Crystal record: InGaSc2Al4O12 (P-1)

This crystal was built from LuScAl2O6 (P21/c; itself made from LaLuO3 by substitution) by replacing Lu by In, then replacing 50% of the In by Ga in an ordered pattern.

Method
The geometry is from PBE (420 eV cutoff) under symmetry constraints. Single-point runs followed with the hybrid r2SCANh. Values from the machine-learned potential MACE-MPA-0 follow a separate relaxation.

Computing times, on virtual CPUs of a shared Intel Xeon (Granite Rapids) server
Method | k-points | One run
PBE | 3×4×4 | 95 s on 1 CPU
r2SCAN | 3×4×4 | 54 s on 1 CPU
r2SCANh | 2×3×3 | 5.6 min on 2 CPUs
MACE-MPA-0 | n/a | under 1 s on 1 CPU
One run is the wall time to compute the 20-atom cell from scratch, at fixed geometry with those k-points, plus any analysis of its bands, orbitals and charges, which differs between methods.

A machine-learned potential finds that this structure, once disturbed, distorts and gains at least 148 meV per atom.

Structure
data_InGaSc2Al4O12
_symmetry_space_group_name_H-M 'P-1'
_symmetry_Int_Tables_number 2
_cell_length_a 5.087
_cell_length_b 5.095
_cell_length_c 8.305
_cell_angle_alpha 90.61
_cell_angle_beta 91.02
_cell_angle_gamma 90.35
loop_
_atom_site_label
_atom_site_fract_x
_atom_site_fract_y
_atom_site_fract_z
O1 0.3537 0.6581 0.0869
O2 0.1525 0.1593 0.0911
O3 0.3695 0.6756 0.4122
O4 0.1668 0.1504 0.4176
O5 0.1412 0.3336 0.757
O6 0.6572 0.1687 0.2503
Al1 0.9837 0.0087 0.2512
Al2 0.528 0.5104 0.2487
Sc1 0 0.5 0
Sc2 0.5 0 0
Ga1 0.5 0 0.5
In1 0 0.5 0.5

Properties
Band gap (eV): PBE gives 2.16, r2SCANh gives 3.60
Formation energy (eV/atom): PBE gives −2.595, MACE-MPA-0 gives −2.776
Volume per atom (Å³): PBE gives 10.76, MACE-MPA-0 gives 10.70
Bulk modulus (GPa): PBE gives 140, MACE-MPA-0 gives 142

In PBE the gap is direct; the valence edge is mainly O p.

Stability
At 0 K, PBE finds it unstable, with imaginary vibration at the zone centre (down to 100i cm⁻¹).